Relaxed structures: SrGeBr4

In SrGeBr4, one Ge atom in 6 was replaced by Li or Ga. All runs used one cell of 36 atoms, in which the atoms and the lattice relaxed.

SrGeBr4 (C2), relaxed in r2SCAN+rVV10:
{"group": "C2", "cell": {"a": 12.369, "b": 4.479, "c": 7.395, "beta": 101.54}, "sites": [["Br", "4c", 0.128, 0.0689, 0.3968], ["Br", "4c", 0.1297, 0.4921, 0.863], ["Ge", "2b", 0, 0.4523, 0.5], ["Sr", "2a", 0, 0.995, 0]]}

SrGeBr4 (C2), relaxed in rVV10:
{"group": "C2", "cell": {"a": 12.409, "b": 4.41, "c": 7.502, "beta": 101.96}, "sites": [["Br", "4c", 0.1297, 0.0473, 0.3951], ["Br", "4c", 0.1329, 0.5021, 0.8627], ["Ge", "2b", 0, 0.4665, 0.5], ["Sr", "2a", 0, 0.0038, 0]]}

Li substituting for Ge in SrGeBr4 (C2), 1 in 6, spin-polarized, relaxed in r2SCAN+rVV10:
36
Lattice="-4.7175 6.6953 -7.0793 -4.7175 -6.6953 -7.0793 -12.3669 0 0.2339" pbc="T T T"
Sr -21.608 0.008 -13.878
Br -17.418 0.062 -12.765
Br -14.746 -2.451 -11.292
Br -8.386 0.314 -11.195
Br -14.65 2.564 -11.19
Ge -10.168 -2.432 -10.56
Ge -10.168 2.051 -10.56
Li -16.351 -0.548 -10.444
Br -11.95 0.314 -9.926
Br -18.053 2.564 -9.697
Br -17.957 -2.451 -9.595
Br -15.285 0.062 -8.122
Br -15.116 -4.486 -8.037
Br -9.197 -2.199 -7.895
Br -9.29 2.27 -7.885
Br -15.141 4.437 -7.845
Sr -11.095 0.008 -7.009
Sr -11.227 4.496 -7.022
Sr -10.976 -4.471 -6.933
Sr -17.01 2.225 -6.875
Sr -16.758 -2.199 -6.786
Br -6.328 -4.425 -6.156
Br -6.391 -0.072 -6.161
Br -6.422 4.497 -6.147
Br -12.845 -2.258 -5.963
Br -12.869 2.21 -5.77
Br -9.968 0.456 -4.188
Br -3.741 2.517 -4.208
Br -3.654 -1.884 -4.087
Ge -5.45 -0.164 -3.481
Ge -11.634 -2.423 -3.364
Ge -11.634 2.245 -3.364
Br -7.247 -1.884 -2.875
Br -7.16 2.517 -2.754
Br -13.3 0.456 -2.54
Br -4.51 -0.072 -0.801

Li substituting for Ge in SrGeBr4 (C2), 1 in 6, spin-polarized, relaxed in rVV10:
36
Lattice="-4.6954 6.605 -7.1559 -4.6954 -6.605 -7.1559 -12.3673 0 0.2753" pbc="T T T"
Sr -21.59 0.029 -13.992
Br -17.421 0.081 -12.933
Br -14.659 -2.313 -11.351
Br -8.331 0.193 -11.335
Br -14.587 2.41 -11.291
Ge -10.135 -2.346 -10.665
Ge -10.135 2.071 -10.665
Li -16.319 -0.271 -10.527
Br -11.939 0.193 -9.995
Br -18.05 2.41 -9.764
Br -17.978 -2.313 -9.704
Br -15.216 0.081 -8.122
Br -15.079 -4.393 -8.046
Br -9.106 -2.146 -7.987
Br -9.182 2.257 -7.974
Br -15.11 4.402 -7.905
Sr -11.047 0.029 -7.063
Sr -10.93 -4.393 -6.988
Sr -11.124 4.465 -7.049
Sr -16.818 -2.14 -6.85
Sr -17.012 2.212 -6.911
Br -6.392 -4.348 -6.2
Br -6.464 -0.031 -6.196
Br -6.468 4.459 -6.187
Br -12.832 -2.203 -5.994
Br -12.863 2.212 -5.853
Br -3.698 2.381 -4.27
Br -3.629 -1.975 -4.181
Br -9.925 0.34 -4.205
Ge -5.44 -0.115 -3.509
Ge -11.623 -2.384 -3.371
Ge -11.623 2.261 -3.371
Br -7.25 -1.975 -2.837
Br -7.181 2.381 -2.748
Br -13.322 0.34 -2.538
Br -4.415 -0.031 -0.823

Ga substituting for Ge in SrGeBr4 (C2), 1 in 6, spin-polarized, relaxed in r2SCAN+rVV10:
36
Lattice="-4.7732 6.7191 -7.1673 -4.7732 -6.7191 -7.1673 -12.3852 0 0.1431" pbc="T T T"
Sr -9.563 -0.011 -14.32
Br -17.536 -0.002 -13.134
Br -8.537 0.32 -11.457
Br -14.701 -1.95 -11.423
Br -14.739 2.537 -11.371
Ge -10.265 -2.456 -10.706
Ge -10.265 2.042 -10.706
Ga -16.458 -0.37 -10.635
Br -11.993 0.32 -9.956
Br -18.177 2.537 -9.899
Br -18.214 -1.95 -9.846
Br -9.179 -2.273 -8.087
Br -15.38 -0.002 -8.135
Br -9.19 2.238 -8.081
Br -15.346 -4.527 -8.019
Br -15.36 4.465 -8.009
Sr -4.781 2.23 -7.181
Sr -10.976 -4.49 -7.065
Sr -10.967 -0.011 -7.092
Sr -11.031 4.466 -7.097
Sr -17.111 -2.253 -7.005
Br -6.568 -4.482 -6.164
Br -6.556 -0.036 -6.168
Br -6.579 4.446 -6.159
Br -12.783 -2.254 -6.093
Br -12.797 2.192 -6.083
Br -3.747 -1.912 -4.28
Br -3.765 2.545 -4.307
Br -9.951 0.321 -4.232
Ge -11.685 -2.459 -3.468
Ge -5.492 -0.195 -3.539
Ge -11.685 2.032 -3.468
Br -7.237 -1.912 -2.798
Br -7.22 2.545 -2.771
Br -13.418 0.321 -2.703
Br -4.428 -0.036 -0.91

Ga substituting for Ge in SrGeBr4 (C2), 1 in 6, spin-polarized, relaxed in rVV10:
36
Lattice="-4.751 6.6086 -7.2449 -4.751 -6.6086 -7.2449 -12.4139 0 0.202" pbc="T T T"
Br -17.575 0.039 -13.277
Br -8.478 0.213 -11.587
Br -14.672 -2.003 -11.519
Br -14.707 2.379 -11.477
Ge -10.239 -2.343 -10.808
Ge -10.239 2.07 -10.808
Ga -16.446 -0.219 -10.707
Br -12.001 0.213 -10.028
Br -18.22 -2.003 -9.894
Br -18.186 2.379 -9.936
Br -9.126 -2.188 -8.159
Br -9.133 2.238 -8.157
Br -15.301 -4.401 -8.068
Br -15.317 0.039 -8.136
Br -15.314 4.429 -8.062
Sr -4.754 -6.581 -7.23
Sr -4.753 2.228 -7.245
Sr -10.975 -4.38 -7.126
Sr -10.973 0.028 -7.14
Sr -11.014 4.432 -7.14
Sr -17.127 -2.176 -7.029
Br -6.595 -4.37 -6.214
Br -6.589 0.01 -6.217
Br -6.601 4.421 -6.211
Br -12.827 -2.18 -6.107
Br -12.84 2.207 -6.101
Br -3.727 2.41 -4.354
Br -3.715 -1.987 -4.338
Br -9.935 0.214 -4.263
Ge -5.488 -0.133 -3.563
Ge -11.695 -2.361 -3.462
Ge -11.695 2.065 -3.462
Br -7.262 -1.987 -2.788
Br -7.25 2.41 -2.772
Br -13.456 0.214 -2.661
Br -4.387 0.01 -0.909
